Relaxed structures: Rb2TiCl6

In Rb2TiCl6, every Rb atom was replaced by Na, K or Cs. Each began in the structure of Rb2TiCl6, and the atoms and the lattice relaxed within its symmetry.

Rb2TiCl6 (Fm-3m), relaxed in PBE (VASP):
{"group": "Fm-3m", "cell": {"a": 10.23}, "sites": [["Cl", "24e", 0, 0, 0.2309], ["Rb", "8c", 0.25, 0.25, 0.25], ["Ti", "4a", 0, 0, 0]]}

Na2TiCl6 (Fm-3m), unstable to distortion according to a learned potential, relaxed in PBE (VASP):
{"group": "Fm-3m", "cell": {"a": 9.712}, "sites": [["Cl", "24e", 0, 0, 0.2418], ["Na", "8c", 0.25, 0.25, 0.25], ["Ti", "4a", 0, 0, 0]]}

Na2TiCl6 (Fm-3m), unstable to distortion according to a learned potential, relaxed in LDA (GPAW):
{"group": "Fm-3m", "cell": {"a": 9.254}, "sites": [["Cl", "24e", 0, 0, 0.2491], ["Na", "8c", 0.25, 0.25, 0.25], ["Ti", "4a", 0, 0, 0]]}

K2TiCl6 (Fm-3m), relaxed in PBE (VASP):
{"group": "Fm-3m", "cell": {"a": 10.016}, "sites": [["Cl", "24e", 0, 0, 0.2354], ["K", "8c", 0.25, 0.25, 0.25], ["Ti", "4a", 0, 0, 0]]}

K2TiCl6 (Fm-3m), relaxed in LDA (GPAW):
{"group": "Fm-3m", "cell": {"a": 9.397}, "sites": [["Cl", "24e", 0, 0, 0.2461], ["K", "8c", 0.25, 0.25, 0.25], ["Ti", "4a", 0, 0, 0]]}

Cs2TiCl6 (Fm-3m), relaxed in PBE (VASP):
{"group": "Fm-3m", "cell": {"a": 10.569}, "sites": [["Cl", "24e", 0, 0, 0.2239], ["Cs", "8c", 0.25, 0.25, 0.25], ["Ti", "4a", 0, 0, 0]]}

Cs2TiCl6 (Fm-3m), relaxed in LDA (GPAW):
{"group": "Fm-3m", "cell": {"a": 9.83}, "sites": [["Cl", "24e", 0, 0, 0.2365], ["Cs", "8c", 0.25, 0.25, 0.25], ["Ti", "4a", 0, 0, 0]]}

K2TiCl6 (Fm-3m), held on the lattice of Rb2TiCl6, relaxed in PBE (VASP):
{"group": "Fm-3m", "cell": {"a": 10.23}, "sites": [["Cl", "24e", 0, 0, 0.2311], ["K", "8c", 0.25, 0.25, 0.25], ["Ti", "4a", 0, 0, 0]]}

K2TiCl6 (Fm-3m), held on the lattice of Rb2TiCl6, relaxed in LDA (GPAW):
{"group": "Fm-3m", "cell": {"a": 9.554}, "sites": [["Cl", "24e", 0, 0, 0.2429], ["K", "8c", 0.25, 0.25, 0.25], ["Ti", "4a", 0, 0, 0]]}
